Relaxed structures: AgCuGa2Se2Te2

The amount of Zn in AgCuGa2Se2Te2 was varied, by putting it in place of one Ga atom (site 1 of 2) in cells of 40 and 16 atoms. In each cell the atoms and the lattice relaxed.

Zn substituting for Ga (site 1 of 2) in AgCuGa2Se2Te2 (C2), 10% Zn, relaxed in r2SCAN (our DFT code):
{"group": "C2", "cell": {"a": 18.839, "b": 11.674, "c": 13.223, "beta": 134.35}, "sites": [["Ag", "2b", 0, 0.4065, 0.5], ["Ag", "4c", 0.0979, 0.9037, 0.8941], ["Ag", "4c", 0.2014, 0.4074, 0.3003], ["Cu", "2a", 0, 0.1288, 0], ["Cu", "4c", 0.0985, 0.6281, 0.3975], ["Cu", "4c", 0.2008, 0.1304, 0.7985], ["Ga", "2a", 0, 0.6351, 0], ["Ga", "4c", 0.1011, 0.3978, 0.9016], ["Ga", "4c", 0.1024, 0.1358, 0.4048], ["Ga", "4c", 0.1984, 0.6351, 0.8005], ["Ga", "4c", 0.1992, 0.899, 0.2998], ["Se", "4c", 0.0396, 0.5201, 0.1912], ["Se", "4c", 0.0601, 0.0229, 0.2088], ["Se", "4c", 0.1409, 0.0236, 0.5931], ["Se", "4c", 0.1609, 0.5216, 0.6083], ["Se", "4c", 0.2415, 0.5208, 0.9957], ["Te", "4c", 0.0437, 0.7578, 0.6889], ["Te", "4c", 0.0551, 0.2598, 0.7071], ["Te", "4c", 0.1455, 0.2585, 0.094], ["Te", "4c", 0.154, 0.7616, 0.1052], ["Te", "4c", 0.2434, 0.7606, 0.4927], ["Zn", "2b", 0, 0.9021, 0.5]]}

Zn substituting for Ga (site 1 of 2) in AgCuGa2Se2Te2 (C2), 10% Zn, relaxed in PBEsol (our DFT code):
{"group": "C2", "cell": {"a": 18.66, "b": 11.65, "c": 13.102, "beta": 134.52}, "sites": [["Ag", "2b", 0, 0.4056, 0.5], ["Ag", "4c", 0.0978, 0.9035, 0.8945], ["Ag", "4c", 0.2008, 0.4065, 0.3002], ["Cu", "2a", 0, 0.1285, 0], ["Cu", "4c", 0.0986, 0.628, 0.3978], ["Cu", "4c", 0.2011, 0.1298, 0.7994], ["Ga", "2a", 0, 0.6354, 0], ["Ga", "4c", 0.1011, 0.3979, 0.9014], ["Ga", "4c", 0.1023, 0.1357, 0.405], ["Ga", "4c", 0.1981, 0.6358, 0.8001], ["Ga", "4c", 0.1994, 0.8991, 0.2999], ["Se", "4c", 0.0419, 0.5203, 0.1947], ["Se", "4c", 0.0578, 0.0229, 0.2056], ["Se", "4c", 0.143, 0.0225, 0.5965], ["Se", "4c", 0.1581, 0.5218, 0.6046], ["Se", "4c", 0.244, 0.5208, 0.9987], ["Te", "4c", 0.0425, 0.7593, 0.6888], ["Te", "4c", 0.056, 0.2597, 0.7062], ["Te", "4c", 0.1447, 0.259, 0.0949], ["Te", "4c", 0.1549, 0.7618, 0.1043], ["Te", "4c", 0.2427, 0.7607, 0.4935], ["Zn", "2b", 0, 0.9025, 0.5]]}

Zn substituting for Ga (site 1 of 2) in AgCuGa2Se2Te2 (C2), 10% Zn, relaxed in HSE06 (VASP):
{"group": "C2", "cell": {"a": 18.902, "b": 11.685, "c": 13.262, "beta": 134.33}, "sites": [["Ag", "2b", 0, 0.4051, 0.5], ["Ag", "4c", 0.0976, 0.902, 0.8933], ["Ag", "4c", 0.2013, 0.4061, 0.3003], ["Cu", "2a", 0, 0.1293, 0], ["Cu", "4c", 0.0986, 0.6281, 0.3976], ["Cu", "4c", 0.2007, 0.1314, 0.7986], ["Ga", "2a", 0, 0.6351, 0], ["Ga", "4c", 0.1012, 0.3984, 0.9019], ["Ga", "4c", 0.1027, 0.1363, 0.4049], ["Ga", "4c", 0.1987, 0.6348, 0.8008], ["Ga", "4c", 0.1989, 0.8998, 0.2995], ["Se", "4c", 0.0387, 0.5196, 0.1889], ["Se", "4c", 0.0607, 0.0226, 0.2109], ["Se", "4c", 0.1414, 0.0242, 0.592], ["Se", "4c", 0.1619, 0.521, 0.6108], ["Se", "4c", 0.2411, 0.5201, 0.9939], ["Te", "4c", 0.0444, 0.7571, 0.6882], ["Te", "4c", 0.054, 0.2604, 0.7073], ["Te", "4c", 0.1464, 0.2589, 0.0939], ["Te", "4c", 0.1529, 0.762, 0.105], ["Te", "4c", 0.244, 0.7613, 0.4922], ["Zn", "2b", 0, 0.9044, 0.5]]}

Zn substituting for Ga (site 1 of 2) in AgCuGa2Se2Te2 (C2), 25% Zn, relaxed in r2SCAN (our DFT code):
16
Lattice="-0.0483 -5.9446 -4.2386 -0.0483 5.9446 -4.2386 8.2117 0 0.0223" pbc="T T T"
Se 4.029 -1.464 -6.452
Ga 1.997 -2.802 -6.316
Cu 6.09 -2.732 -6.311
Se -0.063 -1.418 -6.233
Te 6.026 -4.275 -4.292
Te 1.97 1.695 -4.29
Te 2.089 -4.275 -4.163
Ag 4.058 -0.092 -4.227
Ga -0.048 0.021 -4.239
Te 6.146 1.695 -4.165
Ag -0.048 5.931 -4.239
Zn 4.058 5.853 -4.227
Se 8.178 -1.418 -2.222
Ga 6.118 -2.802 -2.139
Cu 2.025 -2.732 -2.144
Se 4.086 -1.464 -2.003

Zn substituting for Ga (site 1 of 2) in AgCuGa2Se2Te2 (C2), 25% Zn, relaxed in PBEsol (our DFT code):
16
Lattice="-0.0421 -5.9272 -4.1947 -0.0421 5.9272 -4.1947 8.1215 0 0.0111" pbc="T T T"
Se 4.016 -1.449 -6.372
Ga 1.987 -2.799 -6.255
Cu 6.038 -2.72 -6.253
Se 8.05 -1.414 -6.186
Te 5.971 -4.271 -4.271
Te 1.97 1.688 -4.27
Ag 4.019 -0.083 -4.189
Ga -0.042 0.016 -4.195
Zn 4.019 5.832 -4.189
Ag -0.042 5.914 -4.195
Te 2.066 -4.271 -4.108
Te 6.068 1.688 -4.108
Se -0.013 -1.414 -2.192
Ga 6.05 -2.799 -2.123
Cu 2 -2.72 -2.125
Se 4.022 -1.449 -2.006

Zn substituting for Ga (site 1 of 2) in AgCuGa2Se2Te2 (C2), 25% Zn, relaxed in HSE06 (VASP):
16
Lattice="-0.0495 -6.0095 -4.2564 -0.0495 6.0095 -4.2564 8.1985 0 0.0249" pbc="T T T"
Se 4.003 -1.487 -6.469
Cu 6.084 -2.77 -6.351
Ga 1.988 -2.827 -6.343
Se -0.046 -1.422 -6.252
Te 6.003 -4.311 -4.298
Ga -0.05 0.019 -4.256
Te 1.957 1.709 -4.281
Ag -0.05 6.007 -4.256
Te 2.097 -4.311 -4.19
Ag 4.05 -0.084 -4.244
Te 6.142 1.709 -4.207
Zn 4.05 5.879 -4.244
Se 8.145 -1.422 -2.236
Cu 2.016 -2.77 -2.137
Ga 6.112 -2.827 -2.145
Se 4.096 -1.487 -2.019
